Relaxed structures from a DFT study of interstitial O in WS2 (P63/mmc)

They can include metastable forms and reference structures, such as a clean host or a free molecule. Learned potentials proposed many of the starting structures, and made any amorphous part.

A periodic cell (OS36W18, charge -2), relaxed in r2SCAN+rVV10:
55
Lattice="9.5115 0 0 4.7557 8.2372 0 0 0 12.4942" pbc="T T T"
O 14.246 8.212 0.025
S 4.755 6.465 1.537
S 1.574 0.913 1.56
S 4.761 0.932 1.596
S 7.952 0.905 1.552
S 3.185 3.665 1.594
S 6.335 3.663 1.596
S 9.515 3.66 1.578
S 7.926 6.413 1.578
S 11.099 6.412 1.58
W 9.508 1.818 3.131
W 7.922 4.573 3.136
W 11.095 4.571 3.136
W 6.325 7.328 3.128
W 9.506 7.326 3.136
W 12.688 7.327 3.128
W 3.159 1.827 3.166
W 6.346 1.829 3.168
W 4.756 4.589 3.166
S 1.576 0.912 4.703
S 4.759 0.912 4.709
S 7.939 0.913 4.701
S 3.168 3.673 4.707
S 6.353 3.674 4.707
S 9.515 3.666 4.692
S 4.758 6.426 4.699
S 7.93 6.41 4.689
S 11.094 6.408 4.689
S 3.171 1.829 7.798
S 6.339 1.827 7.798
S 9.509 1.812 7.789
S 4.753 4.572 7.795
S 7.916 4.565 7.781
S 11.099 4.564 7.78
S 6.328 7.325 7.787
S 9.508 7.325 7.777
S 12.691 7.325 7.781
W 4.761 0.911 9.35
W 9.513 3.651 9.325
W 7.922 6.409 9.321
W 11.109 6.411 9.319
W 1.58 0.911 9.359
W 7.94 0.906 9.358
W 3.172 3.666 9.35
W 6.345 3.664 9.351
W 4.757 6.42 9.356
S 3.169 1.826 10.907
S 6.34 1.824 10.908
S 9.51 1.79 10.937
S 4.752 4.577 10.909
S 7.931 4.576 10.893
S 11.085 4.576 10.893
S 6.32 7.327 10.93
S 9.509 7.305 10.892
S 12.693 7.324 10.931

A periodic cell (OS36W18), relaxed in r2SCAN+rVV10:
55
Lattice="9.5115 0 0 4.7557 8.2372 0 0 0 12.4942" pbc="T T T"
O 4.738 6.443 0.343
S 1.589 0.945 1.616
S 7.93 0.946 1.614
S 4.761 0.957 1.615
S 3.18 3.705 1.617
S 6.338 3.706 1.613
S 9.511 3.698 1.611
S 7.921 6.452 1.617
S 11.107 6.451 1.619
S 4.752 6.442 1.823
W 3.16 1.871 3.173
W 6.352 1.873 3.174
W 9.511 1.86 3.173
W 4.755 4.556 3.22
W 7.921 4.614 3.173
W 11.094 4.611 3.172
W 9.51 7.347 3.174
W 6.381 7.381 3.218
W 12.634 7.385 3.221
S 4.762 0.957 4.724
S 9.512 3.697 4.726
S 4.757 6.444 4.744
S 1.592 0.98 4.754
S 7.928 0.983 4.755
S 3.146 3.684 4.754
S 6.369 3.684 4.755
S 7.953 6.434 4.753
S 11.072 6.429 4.755
S 3.173 1.857 7.726
S 6.335 1.856 7.727
S 9.509 1.863 7.729
S 4.753 4.601 7.723
S 7.928 4.601 7.73
S 11.089 4.601 7.73
S 6.341 7.35 7.722
S 9.51 7.355 7.726
S 12.678 7.351 7.722
W 1.591 0.95 9.281
W 4.758 0.948 9.291
W 7.925 0.95 9.281
W 3.171 3.69 9.282
W 6.344 3.689 9.282
W 9.513 3.692 9.294
W 4.758 6.439 9.281
W 7.933 6.439 9.281
W 11.095 6.439 9.281
S 3.167 1.858 10.85
S 6.34 1.859 10.849
S 9.51 1.852 10.849
S 4.754 4.59 10.823
S 7.92 4.606 10.85
S 9.509 7.348 10.85
S 6.352 7.356 10.823
S 12.666 7.357 10.822
S 11.098 4.606 10.851

A periodic cell (OS36W18, charge -1, atomic moments summing to 0.8 μB), relaxed in r2SCAN+rVV10:
55
Lattice="9.5115 0 0 4.7557 8.2372 0 0 0 12.4942" pbc="T T T"
O 14.239 8.198 0.037
S 1.618 0.941 1.609
S 4.755 0.927 1.598
S 7.936 0.917 1.584
S 3.177 3.66 1.593
S 6.334 3.66 1.585
S 9.511 3.657 1.581
S 4.756 6.447 1.569
S 7.923 6.412 1.58
S 11.092 6.408 1.581
W 9.514 1.824 3.146
W 7.918 4.572 3.138
W 11.092 4.572 3.141
W 6.337 7.333 3.141
W 9.505 7.32 3.142
W 12.68 7.327 3.135
W 3.178 1.838 3.18
W 6.341 1.833 3.162
W 4.756 4.584 3.152
S 1.586 0.917 4.718
S 4.767 0.905 4.719
S 7.932 0.914 4.706
S 3.17 3.684 4.715
S 6.341 3.67 4.706
S 9.508 3.666 4.7
S 4.756 6.42 4.698
S 7.926 6.404 4.698
S 11.092 6.405 4.697
S 3.173 1.832 7.791
S 6.343 1.833 7.789
S 9.512 1.818 7.789
S 4.759 4.573 7.787
S 7.926 4.568 7.78
S 11.098 4.554 7.77
S 6.335 7.325 7.781
S 9.5 7.334 7.765
S 12.683 7.322 7.767
W 4.762 0.918 9.344
W 7.93 0.905 9.347
W 3.176 3.666 9.345
W 6.349 3.666 9.349
W 9.513 3.655 9.335
W 4.753 6.414 9.341
W 7.928 6.406 9.324
W 11.09 6.401 9.303
W 1.587 0.911 9.354
S 3.175 1.831 10.906
S 6.344 1.827 10.907
S 9.51 1.804 10.914
S 4.756 4.581 10.905
S 7.934 4.579 10.9
S 11.091 4.581 10.892
S 6.338 7.315 10.902
S 9.514 7.311 10.888
S 12.647 7.295 10.879

A periodic cell (OS76W38), relaxed in r2SCAN+rVV10:
115
Lattice="-11.0967 -8.2372 0 -12.6819 5.4914 0 -6.341 0 -12.4942" pbc="T T T"
O -19.027 3.667 -12.125
S -15.857 -7.332 -10.878
S -23.782 -4.569 -10.912
S -20.604 -4.573 -10.911
S -17.436 -4.579 -10.903
S -14.266 -4.572 -10.911
S -25.368 -1.826 -10.902
S -22.19 -1.819 -10.911
S -19.021 -1.817 -10.903
S -15.854 -1.821 -10.912
S -12.677 -1.821 -10.912
S -9.491 -1.819 -10.878
S -23.769 0.927 -10.902
S -20.595 0.936 -10.878
S -17.449 0.937 -10.878
S -14.275 0.928 -10.903
S -11.089 0.919 -10.903
S -7.918 0.903 -10.878
S -15.87 3.673 -10.878
S -19.023 3.667 -10.66
W -22.192 -3.653 -9.354
W -15.849 -3.653 -9.35
W -12.682 -3.651 -9.35
W -14.266 -0.91 -9.351
W -17.436 -6.396 -9.322
W -14.268 -6.393 -9.337
W -25.36 -3.659 -9.338
W -19.022 -3.652 -9.348
W -23.778 -0.909 -9.348
W -20.613 -0.909 -9.337
W -17.431 -0.909 -9.337
W -11.099 -0.913 -9.338
W -7.971 -0.882 -9.263
W -22.194 1.837 -9.323
W -19.022 1.785 -9.263
W -15.85 1.837 -9.323
W -12.679 1.838 -9.349
W -9.507 1.843 -9.337
W -17.391 4.61 -9.264
S -20.61 -4.559 -7.788
S -17.435 -4.554 -7.783
S -14.264 -4.559 -7.786
S -11.11 -4.575 -7.783
S -25.359 -1.821 -7.785
S -22.199 -1.831 -7.788
S -19.023 -1.828 -7.783
S -15.845 -1.83 -7.787
S -12.69 -1.826 -7.786
S -14.254 0.913 -7.784
S -11.099 0.924 -7.785
S -12.671 3.666 -7.79
S -15.843 -7.273 -7.743
S -9.552 -1.837 -7.743
S -20.64 0.894 -7.743
S -17.406 0.893 -7.743
S -7.934 0.964 -7.742
S -19.022 3.668 -7.736
S -15.812 3.655 -7.743
S -17.439 -6.404 -4.719
S -14.274 -6.4 -4.729
S -11.096 -6.398 -4.734
S -22.189 -3.658 -4.745
S -19.014 -3.657 -4.728
S -15.853 -3.661 -4.721
S -12.683 -3.662 -4.723
S -9.511 -3.661 -4.717
S -20.6 -0.91 -4.727
S -17.437 -0.918 -4.72
S -14.269 -0.926 -4.728
S -11.097 -0.926 -4.727
S -7.928 -0.917 -4.717
S -4.766 -0.911 -4.727
S -19.025 1.83 -4.716
S -15.859 1.825 -4.733
S -12.682 1.825 -4.745
S -9.505 1.827 -4.733
S -14.271 4.579 -4.745
W -12.685 -7.32 -3.183
W -20.605 -4.575 -3.183
W -17.438 -4.576 -3.161
W -14.268 -4.576 -3.162
W -11.098 -4.578 -3.162
W -7.927 -4.577 -3.158
W -22.191 -1.829 -3.182
W -19.022 -1.831 -3.162
W -15.853 -1.833 -3.16
W -12.683 -1.833 -3.163
W -9.513 -1.832 -3.158
W -6.342 -1.831 -3.158
W -17.438 0.914 -3.162
W -14.268 0.91 -3.182
W -11.097 0.91 -3.182
W -7.928 0.915 -3.162
W -4.757 0.916 -3.164
W -15.857 3.662 -3.183
W -12.682 3.66 -3.188
S -14.262 -6.411 -1.607
S -11.097 -6.417 -1.612
S -22.184 -3.656 -1.641
S -19.03 -3.664 -1.606
S -15.852 -3.662 -1.598
S -12.682 -3.662 -1.599
S -9.514 -3.663 -1.597
S -6.339 -3.662 -1.597
S -20.613 -0.92 -1.604
S -17.438 -0.915 -1.599
S -14.267 -0.91 -1.605
S -11.1 -0.91 -1.604
S -7.928 -0.913 -1.597
S -4.749 -0.917 -1.606
S -15.844 1.835 -1.613
S -12.683 1.82 -1.641
S -9.521 1.835 -1.612
S -6.342 1.83 -1.6
S -14.277 4.581 -1.642

A periodic cell (OS36W18), relaxed in HSE06:
55
Lattice="9.5115 0 0 4.7557 8.2372 0 0 0 12.4942" pbc="T T T"
O 4.744 6.443 0.351
S 1.589 0.943 1.628
S 7.928 0.945 1.626
S 4.76 0.956 1.626
S 3.18 3.704 1.629
S 6.336 3.705 1.626
S 9.511 3.698 1.623
S 7.92 6.452 1.629
S 11.107 6.451 1.63
S 4.753 6.442 1.82
W 3.159 1.869 3.172
W 6.35 1.871 3.171
W 9.509 1.858 3.171
W 4.754 4.559 3.217
W 7.919 4.613 3.17
W 11.093 4.61 3.17
W 9.508 7.346 3.172
W 6.376 7.378 3.214
W 12.636 7.382 3.217
S 1.59 0.981 4.737
S 4.761 0.956 4.708
S 7.927 0.984 4.738
S 3.144 3.683 4.737
S 6.37 3.683 4.738
S 9.511 3.697 4.709
S 4.756 6.444 4.726
S 7.954 6.433 4.737
S 11.071 6.429 4.737
S 3.173 1.857 7.743
S 6.335 1.857 7.743
S 9.509 1.863 7.746
S 4.754 4.603 7.739
S 7.928 4.602 7.746
S 11.09 4.601 7.746
S 6.34 7.351 7.739
S 9.51 7.355 7.742
S 12.679 7.351 7.738
W 1.592 0.95 9.284
W 4.759 0.949 9.293
W 7.927 0.949 9.284
W 3.174 3.691 9.284
W 6.344 3.691 9.285
W 9.515 3.693 9.295
W 4.76 6.44 9.286
W 7.933 6.441 9.284
W 11.098 6.441 9.283
S 3.167 1.859 10.838
S 6.341 1.859 10.837
S 9.51 1.853 10.837
S 4.754 4.591 10.818
S 7.921 4.607 10.837
S 11.098 4.606 10.838
S 9.51 7.348 10.837
S 6.352 7.356 10.817
S 12.667 7.356 10.817

A periodic cell (OS36W18, charge -2), relaxed in HSE06:
55
Lattice="9.5115 0 0 4.7557 8.2372 0 0 0 12.4942" pbc="T T T"
O 14.246 8.212 0.025
S 4.754 6.463 1.547
S 1.573 0.912 1.57
S 4.759 0.931 1.606
S 7.951 0.903 1.562
S 3.184 3.663 1.605
S 6.334 3.662 1.606
S 9.513 3.659 1.588
S 7.925 6.412 1.588
S 11.097 6.411 1.59
W 9.508 1.818 3.131
W 7.922 4.573 3.136
W 11.095 4.571 3.136
W 6.325 7.329 3.128
W 9.506 7.326 3.136
W 12.689 7.327 3.128
W 3.16 1.827 3.166
W 6.347 1.829 3.168
W 4.756 4.589 3.166
S 1.574 0.911 4.693
S 4.758 0.911 4.699
S 7.938 0.912 4.691
S 3.167 3.672 4.696
S 6.352 3.673 4.697
S 9.514 3.665 4.682
S 4.757 6.425 4.689
S 7.928 6.409 4.679
S 11.092 6.407 4.678
S 3.173 1.83 7.808
S 6.34 1.828 7.808
S 9.51 1.813 7.799
S 4.754 4.573 7.805
S 7.917 4.566 7.791
S 11.1 4.565 7.79
S 6.329 7.325 7.797
S 9.509 7.326 7.787
S 12.692 7.326 7.791
W 4.761 0.911 9.35
W 9.512 3.651 9.325
W 7.921 6.409 9.321
W 11.108 6.411 9.319
W 1.58 0.911 9.359
W 7.939 0.906 9.359
W 3.172 3.666 9.35
W 6.345 3.664 9.351
W 4.756 6.42 9.356
S 3.171 1.827 10.897
S 6.342 1.825 10.898
S 9.511 1.791 10.927
S 4.753 4.578 10.898
S 7.933 4.577 10.883
S 11.086 4.577 10.883
S 6.322 7.329 10.92
S 9.511 7.306 10.882
S 12.695 7.325 10.92

A periodic cell (OS36W18, charge -1, net moment 1 μB), relaxed in HSE06:
55
Lattice="9.5115 0 0 4.7557 8.2372 0 0 0 12.4942" pbc="T T T"
O 14.238 8.197 0.038
S 1.617 0.94 1.627
S 4.755 0.927 1.618
S 7.932 0.917 1.606
S 3.177 3.659 1.614
S 6.334 3.66 1.607
S 9.511 3.657 1.601
S 4.755 6.44 1.595
S 7.922 6.412 1.6
S 11.093 6.408 1.6
W 7.918 4.572 3.145
W 11.09 4.572 3.148
W 6.337 7.331 3.149
W 9.504 7.318 3.149
W 12.678 7.325 3.144
W 3.176 1.837 3.186
W 6.34 1.832 3.169
W 9.513 1.824 3.153
W 4.755 4.584 3.16
S 1.585 0.917 4.712
S 4.766 0.904 4.713
S 7.932 0.914 4.701
S 3.168 3.683 4.709
S 6.342 3.67 4.7
S 9.508 3.665 4.693
S 4.756 6.42 4.694
S 7.926 6.404 4.692
S 11.091 6.405 4.691
S 3.174 1.832 7.796
S 6.343 1.833 7.795
S 9.512 1.818 7.793
S 4.759 4.573 7.793
S 7.925 4.568 7.785
S 11.099 4.555 7.776
S 6.335 7.325 7.786
S 9.501 7.335 7.771
S 12.684 7.322 7.773
W 1.59 0.913 9.345
W 4.763 0.92 9.336
W 7.93 0.907 9.339
W 3.177 3.666 9.338
W 6.349 3.666 9.341
W 9.514 3.656 9.327
W 4.754 6.414 9.335
W 7.929 6.407 9.316
W 11.092 6.402 9.296
S 3.175 1.831 10.887
S 6.344 1.827 10.887
S 9.511 1.81 10.889
S 4.756 4.581 10.886
S 7.934 4.58 10.879
S 11.092 4.582 10.871
S 6.341 7.316 10.88
S 9.514 7.311 10.868
S 12.647 7.296 10.86

A periodic cell (OS36W18), relaxed in DD-RSH-CAM:
55
Lattice="9.5115 0 0 4.7557 8.2372 0 0 0 12.4942" pbc="T T T"
O 4.746 6.443 0.356
S 1.59 0.944 1.621
S 7.928 0.946 1.619
S 4.761 0.957 1.62
S 3.181 3.704 1.622
S 6.336 3.704 1.618
S 9.511 3.698 1.615
S 7.921 6.453 1.621
S 11.107 6.452 1.623
S 4.754 6.443 1.809
W 3.159 1.87 3.168
W 6.35 1.871 3.168
W 9.509 1.859 3.166
W 4.754 4.561 3.211
W 7.92 4.613 3.166
W 11.092 4.609 3.165
W 9.508 7.346 3.168
W 6.375 7.378 3.208
W 12.638 7.381 3.211
S 1.59 0.982 4.736
S 4.762 0.957 4.707
S 7.928 0.984 4.737
S 3.144 3.684 4.736
S 6.37 3.684 4.737
S 9.512 3.697 4.708
S 4.757 6.444 4.724
S 7.954 6.433 4.735
S 11.072 6.429 4.736
S 3.172 1.857 7.744
S 6.335 1.857 7.744
S 9.509 1.862 7.747
S 4.753 4.603 7.741
S 7.927 4.601 7.747
S 11.09 4.601 7.746
S 6.339 7.35 7.74
S 9.509 7.355 7.743
S 12.679 7.35 7.739
W 1.591 0.949 9.288
W 4.759 0.949 9.296
W 7.927 0.949 9.289
W 3.174 3.691 9.289
W 6.344 3.691 9.29
W 9.515 3.693 9.299
W 4.759 6.44 9.291
W 7.932 6.441 9.288
W 11.098 6.441 9.287
S 3.166 1.859 10.844
S 6.34 1.858 10.844
S 9.51 1.853 10.844
S 4.753 4.593 10.827
S 7.921 4.607 10.844
S 11.098 4.606 10.844
S 9.509 7.348 10.844
S 6.35 7.355 10.827
S 12.668 7.354 10.826

A periodic cell (OS36W18, charge -2), relaxed in DD-RSH-CAM:
55
Lattice="9.5115 0 0 4.7557 8.2372 0 0 0 12.4942" pbc="T T T"
O 14.246 8.21 0.023
S 4.754 6.463 1.544
S 1.574 0.913 1.565
S 4.76 0.931 1.598
S 7.951 0.903 1.558
S 3.184 3.665 1.597
S 6.333 3.662 1.599
S 9.514 3.661 1.582
S 7.926 6.413 1.582
S 11.098 6.411 1.583
W 9.509 1.818 3.125
W 7.922 4.574 3.132
W 11.095 4.572 3.132
W 6.325 7.329 3.122
W 9.506 7.325 3.132
W 12.688 7.327 3.123
W 3.161 1.828 3.161
W 6.347 1.829 3.162
W 4.755 4.59 3.162
S 1.576 0.912 4.69
S 4.758 0.91 4.696
S 7.939 0.912 4.688
S 3.166 3.672 4.694
S 6.352 3.672 4.694
S 9.513 3.665 4.678
S 4.757 6.426 4.687
S 7.928 6.41 4.676
S 11.094 6.408 4.676
S 3.171 1.828 7.81
S 6.34 1.827 7.811
S 9.509 1.812 7.802
S 4.754 4.573 7.808
S 7.917 4.566 7.794
S 11.101 4.565 7.792
S 6.328 7.325 7.799
S 9.508 7.327 7.79
S 12.691 7.325 7.795
W 9.513 3.65 9.33
W 7.921 6.41 9.327
W 11.107 6.41 9.324
W 1.58 0.91 9.364
W 4.76 0.913 9.354
W 7.939 0.907 9.364
W 3.172 3.665 9.354
W 6.345 3.664 9.355
W 4.756 6.42 9.362
S 3.17 1.826 10.904
S 6.34 1.825 10.905
S 9.511 1.791 10.932
S 4.753 4.577 10.905
S 7.933 4.577 10.89
S 11.087 4.577 10.89
S 6.321 7.329 10.925
S 9.51 7.307 10.889
S 12.694 7.325 10.925

A periodic cell (OS36W18, charge -1, net moment 1 μB), relaxed in DD-RSH-CAM:
55
Lattice="9.5115 0 0 4.7557 8.2372 0 0 0 12.4942" pbc="T T T"
O 14.239 8.198 0.036
S 1.618 0.94 1.625
S 4.755 0.927 1.615
S 7.931 0.917 1.606
S 3.178 3.66 1.611
S 6.334 3.66 1.604
S 9.511 3.657 1.598
S 4.754 6.438 1.595
S 7.923 6.412 1.597
S 11.094 6.409 1.597
W 7.919 4.573 3.144
W 11.09 4.573 3.147
W 6.337 7.331 3.149
W 9.504 7.319 3.149
W 12.678 7.325 3.145
W 3.176 1.837 3.186
W 6.34 1.832 3.169
W 9.513 1.825 3.153
W 4.755 4.583 3.161
S 1.586 0.918 4.714
S 4.767 0.905 4.715
S 7.933 0.915 4.704
S 3.168 3.683 4.711
S 6.343 3.67 4.702
S 9.509 3.666 4.695
S 4.757 6.42 4.698
S 7.926 6.405 4.694
S 11.091 6.405 4.693
S 3.174 1.831 7.793
S 6.342 1.833 7.793
S 9.511 1.817 7.79
S 4.759 4.573 7.792
S 7.924 4.568 7.783
S 11.099 4.554 7.774
S 6.334 7.324 7.783
S 9.5 7.335 7.77
S 12.683 7.322 7.772
W 1.59 0.913 9.344
W 4.763 0.92 9.337
W 7.93 0.907 9.339
W 3.177 3.665 9.338
W 6.349 3.665 9.342
W 9.514 3.656 9.326
W 4.754 6.413 9.335
W 7.928 6.407 9.317
W 11.091 6.402 9.297
S 3.175 1.83 10.89
S 6.344 1.826 10.89
S 9.512 1.811 10.889
S 4.756 4.581 10.889
S 7.934 4.579 10.881
S 11.091 4.581 10.874
S 6.341 7.316 10.881
S 9.514 7.311 10.871
S 12.646 7.296 10.862
